Relaxed structures: TiS

In TiS, one Ti atom in 18 was replaced by Mn, Mo or W. All runs used one cell of 36 atoms, in which the atoms and the lattice relaxed.

Mn substituting for Ti in TiS (P-6m2), 1 in 18, spin-polarized, relaxed in r2SCAN:
{"group": "R3m", "cell": {"a": 9.827, "c": 19.24}, "sites": [["Mn", "3a", 0, 0, 0.6666], ["S", "9b", 0.1083, 0.5541, 0.2484], ["S", "9b", 0.1084, 0.5542, 0.4183], ["S", "9b", 0.1109, 0.2219, 0.9168], ["S", "9b", 0.111, 0.5555, 0.9169], ["S", "9b", 0.111, 0.2221, 0.4163], ["S", "9b", 0.1111, 0.5555, 0.75], ["Ti", "3a", 0, 0, 0.0001], ["Ti", "3a", 0, 0, 0.1668], ["Ti", "3a", 0, 0, 0.3333], ["Ti", "3a", 0, 0, 0.5011], ["Ti", "3a", 0, 0, 0.8322], ["Ti", "18c", 0.0009, 0.3334, 0.8333], ["Ti", "18c", 0.0011, 0.3342, 0.6667]]}

Mn substituting for Ti in TiS (P-6m2), 1 in 18, spin-polarized, relaxed in PBEsol:
{"group": "R3m", "cell": {"a": 9.672, "c": 19.039}, "sites": [["Mn", "3a", 0, 0, 0.3336], ["S", "9b", 0.1102, 0.5551, 0.9159], ["S", "9b", 0.1102, 0.5551, 0.0843], ["S", "9b", 0.1106, 0.5553, 0.4166], ["S", "9b", 0.1109, 0.2218, 0.0831], ["S", "9b", 0.111, 0.5555, 0.5834], ["S", "9b", 0.111, 0.2219, 0.5835], ["Ti", "3a", 0, 0, 0.1681], ["Ti", "3a", 0, 0, 0.4988], ["Ti", "3a", 0, 0, 0.6668], ["Ti", "3a", 0, 0, 0.8331], ["Ti", "3a", 0, 0, 0.9998], ["Ti", "18c", 0.0003, 0.3329, 0.5], ["Ti", "18c", 0.0009, 0.3324, 0.3333]]}

Mo substituting for Ti in TiS (P-6m2), 1 in 18, relaxed in r2SCAN:
{"group": "R3m", "cell": {"a": 9.8, "c": 19.21}, "sites": [["Mo", "3a", 0, 0, 0.3333], ["S", "9b", 0.1098, 0.5549, 0.9166], ["S", "9b", 0.1101, 0.555, 0.0837], ["S", "9b", 0.1102, 0.5551, 0.4163], ["S", "9b", 0.1107, 0.2214, 0.0833], ["S", "9b", 0.1107, 0.5554, 0.25], ["S", "9b", 0.1109, 0.2218, 0.9167], ["Ti", "3a", 0, 0, 0.167], ["Ti", "3a", 0, 0, 0.5003], ["Ti", "3a", 0, 0, 0.6667], ["Ti", "3a", 0, 0, 0.8327], ["Ti", "3a", 0, 0, 0.9999], ["Ti", "18c", 0.0002, 0.3319, 0.3334], ["Ti", "18c", 0.0008, 0.3341, 0.8333]]}

Mo substituting for Ti in TiS (P-6m2), 1 in 18, relaxed in PBEsol:
{"group": "R3m", "cell": {"a": 9.665, "c": 19.058}, "sites": [["Mo", "3a", 0, 0, 0.3334], ["S", "9b", 0.1096, 0.5548, 0.9164], ["S", "9b", 0.1098, 0.5549, 0.0839], ["S", "9b", 0.1102, 0.5551, 0.4163], ["S", "9b", 0.1107, 0.2213, 0.0833], ["S", "9b", 0.1107, 0.5553, 0.2501], ["S", "9b", 0.1108, 0.2217, 0.9166], ["Ti", "3a", 0, 0, 0.167], ["Ti", "3a", 0, 0, 0.5003], ["Ti", "3a", 0, 0, 0.6667], ["Ti", "3a", 0, 0, 0.8327], ["Ti", "3a", 0, 0, 0.9999], ["Ti", "18c", 0, 0.3315, 0.3333], ["Ti", "18c", 0.0008, 0.334, 0.8333]]}

W substituting for Ti in TiS (P-6m2), 1 in 18, relaxed in r2SCAN:
{"group": "R3m", "cell": {"a": 9.795, "c": 19.207}, "sites": [["S", "9b", 0.1102, 0.5551, 0.4163], ["S", "9b", 0.1105, 0.5553, 0.9169], ["S", "9b", 0.1106, 0.5553, 0.25], ["S", "9b", 0.1106, 0.2213, 0.0834], ["S", "9b", 0.1107, 0.5554, 0.0834], ["S", "9b", 0.1108, 0.2217, 0.9165], ["Ti", "3a", 0, 0, 0.167], ["Ti", "3a", 0, 0, 0.5004], ["Ti", "3a", 0, 0, 0.6667], ["Ti", "3a", 0, 0, 0.8326], ["Ti", "3a", 0, 0, 0.9999], ["Ti", "18c", 0.001, 0.3342, 0.8334], ["Ti", "18c", 0.0019, 0.3348, 0], ["W", "3a", 0, 0, 0.3334]]}

W substituting for Ti in TiS (P-6m2), 1 in 18, relaxed in PBEsol:
{"group": "R3m", "cell": {"a": 9.662, "c": 19.056}, "sites": [["S", "9b", 0.1099, 0.555, 0.9166], ["S", "9b", 0.1101, 0.5551, 0.0837], ["S", "9b", 0.1102, 0.5551, 0.4162], ["S", "9b", 0.1106, 0.5553, 0.2501], ["S", "9b", 0.1106, 0.2212, 0.0834], ["S", "9b", 0.1107, 0.2215, 0.9165], ["Ti", "3a", 0, 0, 0.167], ["Ti", "3a", 0, 0, 0.5004], ["Ti", "3a", 0, 0, 0.6667], ["Ti", "3a", 0, 0, 0.8327], ["Ti", "3a", 0, 0, 0.9999], ["Ti", "18c", 0.0009, 0.334, 0.8333], ["Ti", "18c", 0.0021, 0.3348, 0], ["W", "3a", 0, 0, 0.3334]]}
